Computed properties of Hf2Ti2CN (Cmmm)

The starting structure is that of Ti2N (P4_2/mnm), with 1/2 of the N replaced by C and 1/2 of the Ti replaced by Hf in one ordered arrangement.

Method
Structure relaxed by PBE in the program Quantum ESPRESSO. Relaxed separately: the machine-learned potential SevenNet-l3i5.

Computing times, on virtual CPUs of a shared server
Method | k-points | One run
PBE (Quantum ESPRESSO) | 8×8×12 | 1.7 min on 8 CPUs
SevenNet-l3i5 | n/a | under 1 s on 1 CPU
One run is the wall time to compute the 6-atom cell from scratch, at fixed geometry with those k-points, plus any analysis of its bands, orbitals and charges, which differs between methods.

The density of states is a broadened average over interpolated bands, and can be 20% or more from the value at the Fermi level itself. The formation energy's elemental references include diamond-cubic C.

Structure
data_Hf2Ti2CN
_symmetry_space_group_name_H-M 'Cmmm'
_symmetry_Int_Tables_number 65
_cell_length_a 7.046
_cell_length_b 7.643
_cell_length_c 3.204
_cell_angle_alpha 90
_cell_angle_beta 90
_cell_angle_gamma 90
loop_
_atom_site_label
_atom_site_fract_x
_atom_site_fract_y
_atom_site_fract_z
C1 0 0.5 0.5
N1 0 0 0
Ti1 0.198 0 0.5
Hf1 0 0.2922 0

Stability
At 0 K, SevenNet-l3i5 finds almost no stiffness against one strain.

Properties
Property | PBE | SevenNet-l3i5
Formation energy (eV/atom) | −0.976 | −0.976
Volume per atom (Å³) | 14.38 | 14.42
Density of states at E_F (states/eV per atom) | 0.54 | n/a

It has no band gap in PBE, and the states at the Fermi level are mainly Ti d and Hf d.